Rh3PtNi2Al6 (P4mm)

The starting structure is that of NiAl (Pm-3m), with 1/2 of the Ni replaced by Rh and 1/6 of the Ni replaced by Pt in one ordered arrangement.

r2SCAN: meta-GGA DFT (our DFT code), gave the structure
PET-OMat-S: machine-learned potential, relaxed for itself

Computing times, on virtual CPUs of a shared Intel Xeon (Granite Rapids) server
Method | k-points | One run
r2SCAN (our DFT code) | 12×12×2 | 2.8 min on 2 CPUs
r2SCAN (VASP) | 12×12×2 | not given
r2SCAN+rVV10 (our DFT code) | 12×12×2 | 2 min on 1 CPU
PET-OMat-S | n/a | under 1 s on 1 CPU
One run is the wall time to compute the 12-atom cell from scratch, at fixed geometry with those k-points, plus any analysis of its bands, orbitals and charges, which differs between methods.

The properties listed below are for a state with no moment on Ni. The density of states is a broadened average over interpolated bands, and can be 20% or more from the value at the Fermi level itself.

The crystal is tetragonal, P4mm (No. 99), with a = 2.953 Å, c = 17.812 Å. Its sites are Al 1b (1/2, 1/2, 0.0767), 1b (1/2, 1/2, 0.2465), 1b (1/2, 1/2, 0.4296), 1b (1/2, 1/2, 0.5849), 1b (1/2, 1/2, 0.7541), 1b (1/2, 1/2, 0.9079); Ni 1a (0, 0, 0.5076), 1a (0, 0, 0.8315); Rh 1a (0, 0, 0.9921), 1a (0, 0, 0.1617), 1a (0, 0, 0.6705); Pt 1a (0, 0, 0.3370).

Method | Formation energy (eV/atom) | Volume per atom (Å³) | Bulk modulus (GPa) | Density of states within 0.4 eV of E_F (states/eV per atom)
r2SCAN | −0.959 | 12.94 | n/a | 0.37
PET-OMat-S | −0.902 | 13.25 | 177 | n/a

It has no band gap in r2SCAN.

At 0 K, PET-OMat-S finds no imaginary vibration in a supercell of 48 atoms.